Relaxed structures: Cd2SeS

A uniaxial stress strained Cd2SeS along [100]. Positive strain is tensile. Indices refer to the conventional cell of the ordered crystal (P-4m2). On the cubic axes of the simpler crystal in which Se and S aren't told apart, [100] is of the type <110>. The atoms and the rest of the lattice relaxed, so that the only stress is the imposed one.

Cd2SeS (P-4m2), -1% uniaxial strain along [100], relaxed in PBEsol (VASP):
{"group": "Pmm2", "cell": {"a": 4.172, "b": 4.214, "c": 6.005}, "sites": [["Cd", "1a", 0, 0, 0.989], ["Cd", "1d", 0.5, 0.5, 0.5132], ["S", "1c", 0.5, 0, 0.7489], ["Se", "1b", 0, 0.5, 0.2489]]}

Cd2SeS (P-4m2), +1% uniaxial strain along [100], relaxed in PBEsol (VASP):
{"group": "Pmm2", "cell": {"a": 4.216, "b": 4.256, "c": 5.915}, "sites": [["Cd", "1a", 0, 0, 0.0133], ["Cd", "1d", 0.5, 0.5, 0.4887], ["S", "1b", 0, 0.5, 0.249], ["Se", "1c", 0.5, 0, 0.749]]}

Cd2SeS (P-4m2), +2% uniaxial strain along [100], relaxed in PBEsol (VASP):
{"group": "Pmm2", "cell": {"a": 4.218, "b": 4.298, "c": 5.868}, "sites": [["Cd", "1a", 0, 0, 0.0145], ["Cd", "1d", 0.5, 0.5, 0.4896], ["S", "1b", 0, 0.5, 0.2479], ["Se", "1c", 0.5, 0, 0.7479]]}

Cd2SeS (P-4m2), +2% uniaxial strain along [100], other dimensions held, relaxed in PBEsol (VASP):
{"group": "Pmm2", "cell": {"a": 4.214, "b": 4.298, "c": 5.962}, "sites": [["Cd", "1a", 0, 0, 0.0142], ["Cd", "1d", 0.5, 0.5, 0.4899], ["S", "1b", 0, 0.5, 0.248], ["Se", "1c", 0.5, 0, 0.7479]]}
